Relaxed structures from a DFT study of interstitial Cl in AlP (F-43m)

They can include metastable forms and reference structures, such as a clean host or a free molecule. Learned potentials proposed many of the starting structures, and made any amorphous part.

A periodic cell (Al27ClP27, net moment 1 μB), relaxed in r2SCAN:
55
Lattice="-8.2175 0 8.2175 0 8.2175 8.2175 -8.2175 8.2175 0" pbc="T T T"
Al -5.511 5.617 0.14
Al -5.456 2.759 2.749
Al -10.938 8.234 2.746
Al -5.606 8.16 2.679
Al -8.211 10.967 2.765
P -4.074 4.131 4.107
P -6.872 6.839 4.13
P -9.578 9.609 4.129
Al -10.949 5.501 5.497
Al -5.46 5.474 5.474
Al -13.672 8.227 5.489
Al -8.216 8.234 5.49
Al -10.944 10.975 5.498
Al -8.119 13.642 5.551
Al -5.989 11.562 6.07
P -6.836 4.107 6.835
P -9.549 6.843 6.841
P -4.081 6.858 6.819
P -12.293 9.586 6.854
P -6.851 9.556 6.879
P -9.586 12.341 6.867
Al -10.95 2.765 8.233
Al -8.178 5.484 8.221
Al -10.895 8.231 8.207
Al -5.43 8.23 8.207
Al -0.029 8.242 8.215
Al -13.677 10.953 8.199
Al -8.133 11.016 8.179
Al -10.964 13.687 8.218
P -9.43 9.564 9.503
P -9.553 4.114 9.586
P -6.763 6.834 9.567
P -15.082 9.619 9.571
P -4.091 9.608 9.591
P -12.308 12.296 9.591
P -6.841 12.367 9.64
P -9.597 15.07 9.587
P -12.247 6.927 9.658
Al -10.802 10.908 10.79
Al -8.128 8.187 10.94
Al -10.893 5.475 10.976
Al -13.646 13.688 10.965
Al -8.253 13.686 10.985
P -11.958 9.126 11.895
P -9.414 6.753 12.323
P -6.811 9.591 12.321
P -9.616 12.294 12.331
P -15.056 12.37 12.278
P -12.301 15.082 12.328
Cl -12.322 10.611 13.351
Al -10.782 8.039 13.669
Al -8.201 10.941 13.68
P -9.6 9.589 15.037
P -15.05 15.133 15.103
P -12.278 12.579 15.294
